Crystal record: BaAg2As4 (Fddd)

BaAg2As4 was built from BaAu2P4 (Fddd) by replacing Au by Ag, then replacing P by As.

The geometry is from PBEsol (our DFT code, 420 eV cutoff) under symmetry constraints. Values from r2SCAN (our DFT code) and the hybrid HSE06 (our DFT code) follow a separate relaxation.

Computing times, on virtual CPUs of a shared AMD EPYC server
Method | k-points | One run
PBEsol (our DFT code) | 6×6×6 | 2.4 min on 1 CPU
r2SCAN (our DFT code) | 6×6×6 | 80 s on 2 CPUs
MS1 (VASP) | 6×6×6 | not given
HSE06 (our DFT code) | 6×6×6 | 2.2 min on 16 CPUs
One run is the wall time to compute the 14-atom cell from scratch, at fixed geometry with those k-points, plus any analysis of its bands, orbitals and charges, which differs between methods.

The density of states is a broadened average over interpolated bands, and can be 20% or more from the value at the Fermi level itself.

{"space_group": "Fddd (No. 70, origin choice 1)", "abc_angstrom": [6.992, 8.563, 22.195], "angles": [90, 90, 90], "sites": [["As", "32h", 0.0716, 0.1312, 0.072], ["Ba", "8b", 0, 0, 0.5], ["Ag", "16g", 0, 0, 0.343]]}

At 0 K, PBEsol finds a vibration that is very soft or unstable, though r2SCAN finds no imaginary vibration at the zone centre.

Property | Method and value
Formation energy (eV/atom) | PBEsol gives −0.251, r2SCAN gives −0.341, HSE06 gives −0.331
Volume per atom (Å³) | PBEsol gives 23.73, r2SCAN gives 25.42, HSE06 gives 25.54
Bulk modulus (GPa) | r2SCAN gives 36
Density of states within 0.4 eV of E_F (states/eV per atom) | PBEsol gives 0.11
Shear modulus (GPa) | r2SCAN gives 10
Debye temperature from elasticity (K) | r2SCAN gives 145
Highest phonon at Γ (cm⁻¹) | PBEsol gives 234, r2SCAN gives 246

It has no band gap in PBEsol. The machine-learned potential MACE-MPA-0 has no result, as it relaxes the parent to another structure.